Relaxed structures: SiGe3

The amount of Bi in strained SiGe3 was varied, by putting it in place of one Si atom (site 2 of 2) in cells of 32 and 16 atoms. In each cell the atoms and the lattice normal to the strained plane relaxed.

SiGe3 (P3m1), under -0.75% of biaxial strain in the (0001) plane, relaxed in LDA:
{"group": "P3m1", "cell": {"a": 3.892, "c": 12.904}, "sites": [["Ge", "1a", 0, 0, 0.0968], ["Ge", "1a", 0, 0, 0.589], ["Ge", "1a", 0, 0, 0.9088], ["Ge", "1b", "1/3", "2/3", 0.3439], ["Ge", "1c", "2/3", "1/3", 0.6546], ["Ge", "1c", "2/3", "1/3", 0.8436], ["Si", "1a", 0, 0, 0.4053], ["Si", "1b", "1/3", "2/3", 0.1579]]}

Bi substituting for Si (site 2 of 2) in SiGe3 (P3m1), under -0.75% of biaxial strain in the (0001) plane, 12.5% Bi, relaxed in LDA:
{"group": "P3m1", "cell": {"a": 7.783, "c": 13.079}, "sites": [["Bi", "1a", 0, 0, 0.1625], ["Ge", "1a", 0, 0, 0.3675], ["Ge", "1b", "1/3", "2/3", 0.0955], ["Ge", "1b", "1/3", "2/3", 0.5875], ["Ge", "1b", "1/3", "2/3", 0.909], ["Ge", "1c", "2/3", "1/3", 0.6548], ["Ge", "1c", "2/3", "1/3", 0.8392], ["Ge", "3d", 0.0005, 0.5002, 0.344], ["Ge", "3d", 0.167, 0.3339, 0.654], ["Ge", "3d", 0.1675, 0.3349, 0.8418], ["Ge", "3d", 0.335, 0.1675, 0.5902], ["Ge", "3d", 0.3352, 0.1676, 0.9045], ["Ge", "3d", 0.3653, 0.1827, 0.0891], ["Si", "1b", "1/3", "2/3", 0.4054], ["Si", "3d", 0.0023, 0.5012, 0.1602], ["Si", "3d", 0.34, 0.17, 0.4091]]}

Bi substituting for Si (site 2 of 2) in SiGe3 (P3m1), under -0.75% of biaxial strain in the (0001) plane, 25% Bi, relaxed in LDA:
16
Lattice="-1.9458 3.3702 0 -1.9458 -3.3702 0 0 0 27.0852" pbc="T T T"
Ge 0 0 0.748
Bi -1.946 -1.123 2.185
Ge -1.946 -1.123 5.218
Si 0 0 5.957
Ge 0 0 8.335
Ge -1.946 1.123 9.188
Ge -1.946 1.123 11.634
Ge 0 0 12.481
Ge 0 0 14.906
Si -1.946 -1.123 15.696
Ge -1.946 -1.123 18.098
Si 0 0 18.892
Ge 0 0 21.263
Ge -1.946 1.123 22.113
Ge -1.946 1.123 24.558
Ge 0 0 25.409
